Cubic Sr3NiO from first principles

Sr3NiO was derived from Sr3MgO (Pm-3m) by replacing Mg by Ni.

The geometry is from r2SCAN (VASP, 520 eV cutoff) under symmetry constraints. Single-point runs followed with the hybrid HSE06 (VASP). Values from PBEsol (VASP) follow a separate relaxation.

Computing times, on virtual CPUs of a shared Intel Xeon server
Method | k-points | One run
r2SCAN (VASP) | 7×7×7 | not given
PBEsol (VASP) | 7×7×7 | not given
r2SCAN+SOC (VASP) | 7×7×7 | not given
r2SCAN+rVV10 (VASP) | 7×7×7 | not given
HSE06 (VASP) | 6×6×6 | not given
PBEsol+DMFT (w2dynamics) | 10×10×10 | 7.6 min on 8 CPUs
One run is the wall time to compute the 5-atom cell from scratch, at fixed geometry with those k-points, plus any analysis of its bands, orbitals and charges, which differs between methods. HSE06 (VASP) takes its exact exchange from every second k-point along each axis. DMFT's k-points and times are for primitive cells, which can have fewer atoms, and one run covers its bands and all the iterations of its loop.

A machine-learned potential finds that this structure, once disturbed, distorts and gains at least 46 meV per atom. The properties listed below are for a state with no moment on Ni. HSE06 tends to make a metal's bands too wide and its moments too large, so a GGA is often nearer to measurement. The density of states is a broadened average over interpolated bands, and can be 20% or more from the value at the Fermi level itself.

data_Sr3NiO
_symmetry_space_group_name_H-M 'Pm-3m'
_symmetry_Int_Tables_number 221
_cell_length_a 5.053
_cell_length_b 5.053
_cell_length_c 5.053
_cell_angle_alpha 90
_cell_angle_beta 90
_cell_angle_gamma 90
loop_
_atom_site_label
_atom_site_fract_x
_atom_site_fract_y
_atom_site_fract_z
O1 0.5 0.5 0.5
Ni1 0 0 0
Sr1 0 0.5 0.5

Property | r2SCAN | HSE06 | PBEsol
Formation energy (eV/atom) | −0.971 | n/a | −0.919
Volume per atom (Å³) | 25.80 | n/a | 24.97
Bulk modulus (GPa) | 45 | n/a | 45
Density of states at E_F (states/eV per atom) | 0.53 | 0.38 | 0.55
Shear modulus (GPa) | 25 | n/a | 25
Debye temperature from elasticity (K) | 267 | n/a | 269

It has no band gap in r2SCAN, and the states at the Fermi level are mainly Ni d and Sr d. It has none in HSE06 either. The machine-learned potential PET-OMat-S disagrees on the Debye temperature from elasticity, giving 154 K. Dynamical mean-field theory (PBEsol+DMFT in w2dynamics; U = 8.9 eV and J = 0.93 eV on Ni d; a static U of 8 eV on O p) describes the paramagnet at 600 K. Such results depend on U and J, and some true Mott insulators stay metals. The paramagnet is a Fermi liquid. It has a mass enhancement of 2.1 and unscreened d moments of up to 0.7 μB.

At 0 K, PBEsol finds no imaginary vibration at the zone centre, though the machine-learned potential PET-OMat-S finds it unstable, with imaginary vibration in a supercell of 40 atoms (down to 44i cm⁻¹).